Magnetic moments of Eu2PtNi4B3 (P4/mbm)

The starting structure is that of Ce2Ni5C3 (P4/mbm), with Ce replaced by Eu, the Ni on one of its sites replaced by Pt, and C replaced by B.

Method
VASP relaxed the atoms and the lattice in PBE+U, with PBE PAW potentials (B, Ni_pv, Eu, Pt), a 520 eV cutoff, Gaussian smearing of 0.1 eV, U = 6 eV on Eu f and 3×3×7 k-points along the computed cell's own vectors. The spins are collinear and spin–orbit coupling is left out, so no moment has an orbital part. An atom's moment is the part within a sphere round it, so the atoms' moments needn't add up to the cell's. In a test, a search of spin orders like the one below ended with antiparallel spins for three in four known antiferromagnets, and with parallel ones for seven in eight ferromagnets.

Computing times, on virtual CPUs of a shared Intel Xeon server
Method | k-points | Work | Runs | Total CPU time
PBE+U (VASP) | 3×3×7 | 1 cell of 20 atoms, relaxed | 6 | 23 h
A total includes any relaxation, mostly from another method's geometry, and further runs for band edges, spin states, other properties or references, whose cells and meshes can differ.

The PBE+U formation energy is against the pure elements, each relaxed by the same method, and has no fitted corrections. In a test on known compounds, such values lay typically 0.05 eV per atom from measured enthalpies, and over 0.18 in one case of ten. It doesn't show whether the crystal is stable against other compounds.

Results
Property | Method and value
Net spin moment of the 20-atom cell | PBE+U gives 28.19 μB
Formation energy | PBE+U gives −0.199 eV/atom
Volume | PBE+U gives 15.41 Å³ per atom

In PBE+U the state given has parallel spins, and no gap or one of under 0.1 eV. Its spins started with sizes of 1.5 μB on Ni and 7 μB on Eu. The crystal was first relaxed from a start with the spin of Eu opposed to those of the 3d metals, and two other patterns of signs were then tried at that geometry. The first state is the one given. The nearest other had antiparallel spins that cancel, and lay 2 meV per atom of Eu above it. So small a difference leaves the true order open. The relaxation kept the symmetry of the atoms and their starting spins. Any distortions of under 0.02 Å were then averaged out.

Structure
The crystal is tetragonal (P4/mbm). Its 20-atom cell in JSON:
{"lattice_angstrom": [[8.5886, 0.0, 0.0], [0.0, 8.5886, 0.0], [0.0, 0.0, 4.1794]], "species": ["B", "B", "B", "B", "B", "B", "Ni", "Ni", "Ni", "Ni", "Ni", "Ni", "Ni", "Ni", "Eu", "Eu", "Eu", "Eu", "Pt", "Pt"], "fractional": [[0.5, 0.5, 0.5], [0.0, 0.0, 0.5], [0.0669, 0.5669, 0.5], [0.9331, 0.4331, 0.5], [0.4331, 0.0669, 0.5], [0.5669, 0.9331, 0.5], [0.5889, 0.7085, 0.5], [0.4111, 0.2915, 0.5], [0.9111, 0.2085, 0.5], [0.0889, 0.7915, 0.5], [0.7085, 0.4111, 0.5], [0.2915, 0.5889, 0.5], [0.2085, 0.0889, 0.5], [0.7915, 0.9111, 0.5], [0.3402, 0.8402, 0.0], [0.6598, 0.1598, 0.0], [0.1598, 0.3402, 0.0], [0.8402, 0.6598, 0.0], [0.5, 0.5, 0.0], [0.0, 0.0, 0.0]]}

Spin moments in μB, in the same order of atoms:
PBE+U: 0.00 0.00 0.00 0.00 0.00 0.00 −0.01 −0.01 −0.01 −0.01 −0.01 −0.01 −0.01 −0.01 6.68 6.68 6.68 6.68 −0.01 −0.01